Relaxed structures: WV2O6

In WV2O6, one V atom in 8 was replaced by Se or Pd. All runs used one cell of 36 atoms, in which the atoms and the lattice relaxed.

Se substituting for V in WV2O6 (P42/mnm), 1 in 8, spin-polarized, relaxed in r2SCAN:
36
Lattice="4.6514 4.6514 -0.002 4.6456 -4.6456 0 -4.6465 -0.0009 -8.9682" pbc="T T T"
O 1.393 1.391 -8.95
O -1.343 3.301 -8.966
V 2.31 -2.337 -7.627
O 0.898 -0.92 -7.562
O -0.918 0.897 -7.562
O 3.811 0.922 -7.511
V 2.327 2.326 -7.46
O 0.924 3.809 -7.511
Se 4.778 0.131 -6.148
O 1.329 -3.318 -6.043
O 3.037 -1.61 -5.98
V -0.013 -0.015 -5.989
O -1.411 -1.413 -5.904
O 1.398 1.397 -5.901
O 0.948 -0.975 -4.475
O -0.974 0.946 -4.475
W 2.309 2.307 -4.475
W 2.407 -2.241 -4.386
O 5.669 -0.961 -4.322
O 3.687 1.022 -4.322
O 6.058 1.411 -3.05
O 3.284 -1.363 -3.04
V -0.027 -0.029 -3.011
V 4.713 0.066 -2.969
O 1.381 1.379 -3.038
O 3.258 3.256 -3.006
O 3.689 -3.697 -1.484
V 2.311 -2.336 -1.481
O 0.95 -0.958 -1.484
V 2.327 2.326 -1.529
O 5.587 -0.915 -1.419
O 3.732 0.94 -1.419
W -0.004 -0.005 -0.198
O 3.263 -1.384 -0.01
W 4.639 -0.008 -0.005
O 1.35 1.349 -0.045

Pd substituting for V in WV2O6 (P42/mnm), 1 in 8, spin-polarized, relaxed in r2SCAN:
36
Lattice="4.6495 4.6495 0 4.6466 -4.6466 0 -4.648 -0.0015 -8.874" pbc="T T T"
O 1.37 -3.277 -8.863
O 3.277 -1.37 -8.863
W 0 0 -8.867
O 3.648 1.001 -7.622
O 1.001 3.648 -7.622
V 2.323 -2.323 -7.394
O 0.907 -0.907 -7.432
O -0.907 0.907 -7.432
V 2.325 2.325 -7.414
O 1.459 -3.187 -5.882
O 3.187 -1.459 -5.882
O -1.427 -1.427 -5.86
Pd 4.648 0.001 -5.911
O 1.427 1.427 -5.86
V 0 0 -5.845
W 2.323 -2.323 -4.443
O 0.951 -0.951 -4.429
O -0.951 0.951 -4.429
W 2.325 2.325 -4.401
O 5.64 -0.991 -4.224
O 3.656 0.994 -4.224
O 3.254 -1.392 -3.016
V 0 0 -3
O 1.376 1.376 -2.993
O 6.042 1.395 -3.016
O 3.274 3.274 -2.993
V 4.648 0.001 -2.941
O 3.745 -3.745 -1.482
V 2.323 -2.323 -1.502
O 0.902 -0.902 -1.482
V 2.325 2.325 -1.491
O 5.58 -0.93 -1.403
O 3.716 0.933 -1.403
O 3.287 -1.36 -0.055
O 6.009 1.363 -0.055
W 0 0 -0.003

Pd substituting for V in WV2O6 (P42/mnm), 1 in 8, spin-polarized, relaxed in PBEsol:
36
Lattice="4.6396 4.6396 0 4.6499 -4.6499 0 -4.6447 0.0052 -8.68" pbc="T T T"
W 4.645 -0.005 -8.655
O 1.393 -3.257 -8.649
O 3.257 -1.393 -8.649
O 3.605 1.035 -7.464
O 1.035 3.605 -7.464
V 2.325 -2.325 -7.229
O 0.922 -0.922 -7.241
O -0.922 0.922 -7.241
V 2.32 2.32 -7.241
O 1.437 -3.213 -5.797
O -1.396 -1.396 -5.771
O 3.213 -1.437 -5.797
V 0 0 -5.752
Pd 4.645 -0.005 -5.829
O 1.396 1.396 -5.771
W 2.325 -2.325 -4.353
O 0.948 -0.948 -4.338
O -0.948 0.948 -4.338
W 2.32 2.32 -4.31
O 5.637 -0.998 -4.129
O 3.652 0.988 -4.129
O 3.258 -1.392 -2.919
V 0 0 -2.931
O 1.354 1.354 -2.868
O 6.031 1.381 -2.919
O 3.286 3.286 -2.868
V 4.645 -0.005 -2.836
O 3.74 -3.74 -1.454
O 0.91 -0.91 -1.454
V 2.32 2.32 -1.493
V 2.325 -2.325 -1.434
O 5.602 -0.962 -1.393
O 3.687 0.952 -1.393
O 3.279 -1.37 -0.063
O 6.01 1.36 -0.063
W 4.645 -0.005 -0.007
